NbWNi10 (P312)

This crystal was built from NbWAl10 (P312; itself made from WAl5 by substitution) by replacing Al by Ni.

PBE: plane-wave DFT (VASP), gave the structure
MACE-MPA-0: machine-learned potential, relaxed for itself

Computing times, on virtual CPUs of a shared server
Method | k-points | One run
PBE (VASP) | 8×8×4 | 3 min on 2 CPUs
MACE-MPA-0 | n/a | under 1 s on 1 CPU
One run is the wall time to compute the 12-atom cell from scratch, at fixed geometry with those k-points, plus any analysis of its bands, orbitals and charges, which differs between methods.

The density of states is a broadened average over interpolated bands, and can be 20% or more from the value at the Fermi level itself. The properties listed below are for a state with no moment on Ni.

Property | PBE | MACE-MPA-0
Formation energy (eV/atom) | −0.107 | −0.097
Volume per atom (Å³) | 11.76 | 11.85
Bulk modulus (GPa) | n/a | 218
Density of states within 0.4 eV of E_F (states/eV per atom) | 1.11 | n/a

It has no band gap in PBE, and the states at the Fermi level are mainly Ni d.

At 0 K, MACE-MPA-0 finds no imaginary vibration in a supercell of 48 atoms.

The crystal is trigonal (P312). Its primitive cell in fractional coordinates:
a, b, c = 4.434, 4.434, 8.29 Å; α, β, γ = 90°, 90°, 120°
Ni 0 0 0.5
Ni 0 0 0
Ni 0.6667 0.3333 0.5
Ni 0.3333 0.6667 0
Ni 0.9941 0.3212 0.7514
Ni 0.6788 0.0059 0.2486
Ni 0.3271 0.3212 0.2486
Ni 0.6788 0.6729 0.7514
Ni 0.3271 0.0059 0.7514
Ni 0.9941 0.6729 0.2486
Nb 0.3333 0.6667 0.5
W 0.6667 0.3333 0